Crystal record: Zr6TiV3Ag2 (I4mm)

Zr6TiV3Ag2 was built from Zr3Ti2Ag (P4/mmm) by replacing 75% of the Ti by V in an ordered pattern.

PBEsol: plane-wave DFT (our DFT code), gave the structure

Computing times, on virtual CPUs of a shared AMD EPYC server
Method | k-points | One run
PBEsol (our DFT code) | 7×7×7 | 2.1 min on 2 CPUs
PBEsol+DMFT (w2dynamics) | 8×8×8 | not given
One run is the wall time to compute the 12-atom cell from scratch, at fixed geometry with those k-points, plus any analysis of its bands, orbitals and charges, which differs between methods. DMFT's k-points and times are for primitive cells, which can have fewer atoms, and one run covers its bands and all the iterations of its loop.

The cell's proportions changed by 24% as it relaxed.

The crystal is tetragonal (I4mm). Its primitive cell in extended XYZ format, in Å:
12
Lattice="-3.233 3.233 0 -3.233 -3.233 0 3.233 0 10.6744" pbc="T T T"
Ti -1.617 -1.617 1.662
V -1.617 1.617 1.699
V -1.617 -1.617 8.944
V -1.617 1.617 8.983
Zr -3.233 0 10.602
Zr 0 0 10.602
Zr 0 0 3.444
Zr -3.233 0 3.444
Zr 0 0 7.299
Zr -3.233 0 7.299
Ag -1.617 -1.617 5.369
Ag -1.617 1.617 5.373

Bulk Zr6TiV3Ag2 was computed with parallel spins. At its relaxed geometry under PBEsol, the lower of two antiparallel starts ends within 15 meV per magnetic atom, so the true order is left open. r2SCAN-L in the program VASP has no result, as it failed a test of convergence. The hybrid HISS in our DFT code has no result, as its electronic state failed the program's own checks. Dynamical mean-field theory (PBEsol+DMFT in w2dynamics; U = 3.7 eV and J = 0.57 eV on Ti d; U = 4.9 eV and J = 0.64 eV on V d) describes the paramagnet at 600 K. Such results depend on U and J. The paramagnet is a metal whose quasiparticles are damped, so its mass enhancement is rough. It has a mass enhancement of 1.7 and unscreened d moments of up to 1.2 μB.

At 0 K, PBEsol finds a vibration that is very soft or unstable. In PBEsol it is unstable against its elements.